Relaxed structures: SnSi2O6

In SnSi2O6, one Sn atom in 4 was replaced by Al, V or In. All runs used one cell of 36 atoms, in which the atoms and the lattice relaxed.

Al substituting for Sn in SnSi2O6 (C2), 1 in 4, spin-polarized, relaxed in PBEsol:
36
Lattice="-0.0482 4.8814 5.6443 -0.0482 -4.8814 5.6443 9.1808 0 0.0355" pbc="T T T"
O 5.218 -0.867 1.404
O 7.764 -1.049 2.13
O 3.2 1.395 2.067
Sn -0.024 -2.179 2.822
Sn 4.566 0.257 2.84
O 1.368 -1.049 3.55
O 5.933 1.395 3.613
O 8.369 -3.288 4.231
O 3.915 -0.867 4.276
O 8.496 1.444 4.288
Si 2.493 3.544 4.73
Si 6.91 -3.77 4.762
Si 2.43 -1.299 4.763
Si 6.997 1.114 4.814
O 2.442 -2.868 5.197
O 2.602 1.992 5.237
O 6.958 -0.449 5.269
O 7.105 4.449 5.259
O 6.482 -2.889 6.088
O 1.98 -0.433 6.065
O 6.642 2.014 6.127
O 2.127 4.432 6.055
Si 2.087 -3.767 6.51
Si 6.592 -1.337 6.594
Si 2.174 1.112 6.562
Si 6.655 3.583 6.561
O 0.588 -3.437 7.036
O 0.715 1.593 7.094
O 5.219 -0.824 7.258
O 7.783 -1.161 7.694
O 3.31 1.206 7.697
Sn -0.072 -2.313 8.467
Al 4.518 0.213 8.484
O 1.253 -1.161 9.275
O 5.726 1.206 9.272
O 3.817 -0.824 9.711

V substituting for Sn in SnSi2O6 (C2), 1 in 4, spin-polarized, relaxed in PBEsol:
36
Lattice="-0.0664 4.8731 5.6333 -0.0664 -4.8731 5.6333 9.2501 0 0.0069" pbc="T T T"
O 5.264 -0.892 1.396
O 7.829 -1.059 2.081
O 3.223 1.394 2.077
Sn -0.033 -2.188 2.817
Sn 4.592 0.239 2.82
O 1.354 -1.059 3.559
O 5.96 1.394 3.563
O 8.446 -3.296 4.209
O 3.92 -0.892 4.244
O 8.531 1.466 4.237
Si 6.984 -3.763 4.725
Si 2.438 -1.312 4.751
Si 7.037 1.113 4.755
Si 2.46 3.544 4.75
O 2.452 -2.877 5.196
O 7.009 -0.455 5.189
O 7.102 4.432 5.208
O 2.615 1.997 5.254
O 6.502 -2.876 6.019
O 2.016 -0.441 6.065
O 6.665 1.996 6.077
O 2.108 4.418 6.084
Si 2.081 -3.76 6.518
Si 6.658 -1.329 6.523
Si 2.133 1.11 6.548
Si 6.68 3.561 6.523
O 0.587 -3.407 7.036
O 0.672 1.577 7.065
O 5.281 -0.803 7.204
O 7.839 -1.137 7.622
O 3.239 1.224 7.753
Sn -0.1 -2.281 8.45
V 4.525 0.208 8.453
O 5.812 1.224 9.153
O 1.212 -1.137 9.285
O 3.77 -0.803 9.703
